Relaxed structures: AlP

The outermost plane of P on both faces of a (110) film of AlP was replaced by N, As or Sb. The film has 10 atoms in its cell. They relaxed, at the in-plane lattice that an earlier step gave it.

A (110) film of AlP, about 10 Å thick, relaxed in PBEsol (VASP):
10
Lattice="5.4762 0 0 0 3.8722 0 0 0 20.7342" pbc="T T F"
P 4.15 0 6.32
Al 3.044 1.936 6.962
Al 5.344 0 8.36
P 1.241 1.936 8.439
P 4.032 0 10.367
Al 2.635 1.936 10.367
P 1.241 1.936 12.296
Al 5.344 0 12.374
Al 3.044 1.936 13.772
P 4.15 0 14.414

A (110) film of AlP, about 10 Å thick, with N for the outermost P, relaxed in PBEsol (VASP):
10
Lattice="5.4762 0 0 0 3.8722 0 0 0 21.1108" pbc="T T F"
N 3.885 0 7.286
Al 3.331 1.936 7.355
Al 5.311 0 8.497
P 1.258 1.936 8.524
P 4.057 0 10.555
Al 2.597 1.936 10.555
Al 5.311 0 12.614
P 1.258 1.936 12.587
N 3.885 0 13.825
Al 3.331 1.936 13.756

A (110) film of AlP, about 10 Å thick, with As for the outermost P, relaxed in PBEsol (VASP):
10
Lattice="5.4762 0 0 0 3.8722 0 0 0 21.1108" pbc="T T F"
As 4.196 0 6.362
Al 2.999 1.936 7.115
Al 5.344 0 8.551
P 1.24 1.936 8.639
P 4.029 0 10.555
Al 2.641 1.936 10.555
P 1.24 1.936 12.471
Al 5.344 0 12.559
Al 2.999 1.936 13.996
As 4.196 0 14.748

A (110) film of AlP, about 10 Å thick, with Sb for the outermost P, relaxed in PBEsol (VASP):
10
Lattice="5.4762 0 0 0 3.8722 0 0 0 21.1108" pbc="T T F"
Sb 4.28 0 6.075
Al 2.911 1.936 7.072
Al 5.34 0 8.553
P 1.236 1.936 8.671
P 4.029 0 10.555
Al 2.661 1.936 10.555
P 1.236 1.936 12.44
Al 5.34 0 12.558
Al 2.911 1.936 14.039
Sb 4.28 0 15.036
